Relaxed structures: Sb2S2Te

In Sb2S2Te, every Sb atom was replaced by Ga or As. Each began in the structure of Sb2S2Te, and the atoms and the lattice relaxed within its symmetry.

Sb2S2Te (R3m), relaxed in rev-vdW-DF2 (Quantum ESPRESSO):
{"group": "R3m", "cell": {"a": 4.051, "c": 28.335}, "sites": [["S", "3a", 0, 0, 0.6068], ["S", "3a", 0, 0, 0.8308], ["Sb", "3a", 0, 0, 0.0034], ["Sb", "3a", 0, 0, 0.2133], ["Te", "3a", 0, 0, 0.4007]]}

Ga2S2Te (R3m), relaxed in rev-vdW-DF2 (Quantum ESPRESSO):
{"group": "R3m", "cell": {"a": 3.623, "c": 28.364}, "sites": [["Ga", "3a", 0, 0, 0.005], ["Ga", "3a", 0, 0, 0.7856], ["S", "3a", 0, 0, 0.1586], ["S", "3a", 0, 0, 0.3894], ["Te", "3a", 0, 0, 0.6064]]}

As2S2Te (R3m), unstable to distortion according to a learned potential, relaxed in rev-vdW-DF2 (Quantum ESPRESSO):
{"group": "R3m", "cell": {"a": 3.795, "c": 27.447}, "sites": [["As", "3a", 0, 0, 0.7842], ["As", "3a", 0, 0, 0.9987], ["S", "3a", 0, 0, 0.1654], ["S", "3a", 0, 0, 0.3933], ["Te", "3a", 0, 0, 0.6033]]}

Ga2S2Te (R3m), held on the lattice of Sb2S2Te, relaxed in r2SCAN+rVV10 (VASP):
{"group": "R3m", "cell": {"a": 4.025, "c": 28.687}, "sites": [["Ga", "3a", 0, 0, 0.2174], ["Ga", "3a", 0, 0, 0.9993], ["S", "3a", 0, 0, 0.6072], ["S", "3a", 0, 0, 0.8507], ["Te", "3a", 0, 0, 0.3803]]}

Ga2S2Te (R3m), held on the lattice of Sb2S2Te, relaxed in rev-vdW-DF2 (Quantum ESPRESSO):
{"group": "R3m", "cell": {"a": 4.051, "c": 28.29}, "sites": [["Ga", "3a", 0, 0, 0.2162], ["Ga", "3a", 0, 0, 0.9992], ["S", "3a", 0, 0, 0.6079], ["S", "3a", 0, 0, 0.8478], ["Te", "3a", 0, 0, 0.3839]]}
